Relaxed structures: SnGeTe2

Superlattices of SnGeTe2 and SnGeSe2 were built with (001) interfaces. Each has n planes of Te and then n of Se, and n was varied. Indices refer to the conventional cell of the ordered crystal (Cm). Each stands free: its atoms and lattice relaxed, so the two kinds of layer share one in-plane lattice. The two pure crystals are given unstrained, in the same structure.

SnGeTe2 (Cm), relaxed in PBE (VASP):
{"group": "Cm", "cell": {"a": 7.838, "b": 4.368, "c": 14.664, "beta": 101.46}, "sites": [["Ge", "2a", 0.2347, 0.5, 0.2423], ["Ge", "2a", 0.4904, 0.5, 0.008], ["Sn", "2a", 0.0023, 0.5, 0.4923], ["Sn", "2a", 0.2571, 0, 0.758], ["Te", "2a", 0.1506, 0, 0.3545], ["Te", "2a", 0.1592, 0.5, 0.8848], ["Te", "2a", 0.4042, 0, 0.1195], ["Te", "2a", 0.4066, 0.5, 0.6196]]}

SnGeTeSe (Cm), 2 + 2 superlattice, relaxed in PBE (VASP):
{"group": "Cm", "cell": {"a": 7.712, "b": 4.249, "c": 14.149, "beta": 101.38}, "sites": [["Ge", "2a", 0.2241, 0.5, 0.2399], ["Ge", "2a", 0.4923, 0.5, 0.0208], ["Se", "2a", 0.1565, 0, 0.3503], ["Se", "2a", 0.4129, 0, 0.1277], ["Sn", "2a", 0.2575, 0, 0.7564], ["Sn", "2a", 0.4974, 0, 0.4747], ["Te", "2a", 0.1591, 0.5, 0.8948], ["Te", "2a", 0.4052, 0.5, 0.6144]]}

SnGeTeSe (Cm), 4 + 4 superlattice, relaxed in PBE (VASP):
{"group": "Cm", "cell": {"a": 7.679, "b": 4.251, "c": 27.874, "beta": 93.87}, "sites": [["Ge", "2a", 0.0154, 0.5, 0.4899], ["Ge", "2a", 0.0174, 0, 0.0181], ["Ge", "2a", 0.3822, 0.5, 0.6139], ["Ge", "2a", 0.3972, 0, 0.1279], ["Se", "2a", 0.0221, 0, 0.1809], ["Se", "2a", 0.152, 0.5, 0.0695], ["Se", "2a", 0.2737, 0.5, 0.4318], ["Se", "2a", 0.3955, 0, 0.3064], ["Sn", "2a", 0.1218, 0, 0.3721], ["Sn", "2a", 0.122, 0.5, 0.886], ["Sn", "2a", 0.2416, 0, 0.7458], ["Sn", "2a", 0.2467, 0.5, 0.2459], ["Te", "2a", 0.0285, 0.5, 0.6736], ["Te", "2a", 0.1566, 0, 0.5501], ["Te", "2a", 0.2892, 0, 0.9535], ["Te", "2a", 0.4069, 0.5, 0.8135]]}

SnGeSe2 (Cm), relaxed in PBE (VASP):
{"group": "Cm", "cell": {"a": 7.445, "b": 4.119, "c": 13.839, "beta": 101.79}, "sites": [["Ge", "2a", 0.2299, 0.5, 0.2418], ["Ge", "2a", 0.4864, 0.5, 0.0087], ["Se", "2a", 0.1519, 0, 0.3539], ["Se", "2a", 0.1618, 0.5, 0.8852], ["Se", "2a", 0.4051, 0, 0.1195], ["Se", "2a", 0.4093, 0.5, 0.6195], ["Sn", "2a", 0.0024, 0.5, 0.4918], ["Sn", "2a", 0.2582, 0, 0.7586]]}
